Relaxed structures: Sb4As3I3

Biaxial strain was applied to Sb4As3I3 in the (001) plane. Positive strain is tensile. Indices refer to the conventional cell of the ordered crystal (C2/m). The atoms and the rest of the lattice relaxed, so that the only stress is the imposed one.

Sb4As3I3 (C2/m), unstable to distortion according to a learned potential, relaxed in PBE+D3(BJ) (VASP):
{"group": "C2/m", "cell": {"a": 21.267, "b": 4.023, "c": 6.932, "beta": 92.57}, "sites": [["As", "2d", 0, 0.5, 0.5], ["As", "4i", 0.1433, 0.5, 0.2121], ["I", "2a", 0, 0, 0], ["I", "4i", 0.2321, 0, 0.745], ["Sb", "4i", 0.0959, 0.5, 0.8185], ["Sb", "4i", 0.0974, 0, 0.4489]]}

Sb4As3I3 (C2/m), -2% biaxial strain in the (001) plane, relaxed in PBE+D3(BJ) (VASP):
{"group": "C2/m", "cell": {"a": 20.842, "b": 3.942, "c": 7.109, "beta": 91.56}, "sites": [["As", "2d", 0, 0.5, 0.5], ["As", "4i", 0.1414, 0.5, 0.197], ["I", "2a", 0, 0, 0], ["I", "4i", 0.2328, 0, 0.7474], ["Sb", "4i", 0.0966, 0.5, 0.8076], ["Sb", "4i", 0.0991, 0, 0.4397]]}

Sb4As3I3 (C2/m), -1% biaxial strain in the (001) plane, relaxed in PBE+D3(BJ) (VASP):
{"group": "C2/m", "cell": {"a": 21.054, "b": 3.982, "c": 7.019, "beta": 92.22}, "sites": [["As", "2d", 0, 0.5, 0.5], ["As", "4i", 0.1424, 0.5, 0.2056], ["I", "2a", 0, 0, 0], ["I", "4i", 0.2324, 0, 0.7457], ["Sb", "4i", 0.0963, 0.5, 0.814], ["Sb", "4i", 0.0982, 0, 0.4452]]}

Sb4As3I3 (C2/m), +1% biaxial strain in the (001) plane, relaxed in PBE+D3(BJ) (VASP):
{"group": "C2/m", "cell": {"a": 21.479, "b": 4.063, "c": 6.85, "beta": 92.72}, "sites": [["As", "2d", 0, 0.5, 0.5], ["As", "4i", 0.1442, 0.5, 0.2177], ["I", "2a", 0, 0, 0], ["I", "4i", 0.2319, 0, 0.7446], ["Sb", "4i", 0.0955, 0.5, 0.8221], ["Sb", "4i", 0.0969, 0, 0.452]]}

Sb4As3I3 (C2/m), +2% biaxial strain in the (001) plane, relaxed in PBE+D3(BJ) (VASP):
{"group": "C2/m", "cell": {"a": 21.692, "b": 4.103, "c": 6.772, "beta": 92.72}, "sites": [["As", "2d", 0, 0.5, 0.5], ["As", "4i", 0.1449, 0.5, 0.2223], ["I", "2a", 0, 0, 0], ["I", "4i", 0.2319, 0, 0.7446], ["Sb", "4i", 0.0951, 0.5, 0.8247], ["Sb", "4i", 0.0964, 0, 0.4545]]}

Sb4As3I3 (C2/m), +2% biaxial strain in the (001) plane, other dimensions held, relaxed in PBE+D3(BJ) (VASP):
{"group": "C2/m", "cell": {"a": 21.692, "b": 4.103, "c": 6.933, "beta": 92.62}, "sites": [["As", "2d", 0, 0.5, 0.5], ["As", "4i", 0.143, 0.5, 0.2199], ["I", "2a", 0, 0, 0], ["I", "4i", 0.2344, 0, 0.7452], ["Sb", "4i", 0.0942, 0.5, 0.822], ["Sb", "4i", 0.097, 0, 0.4553]]}
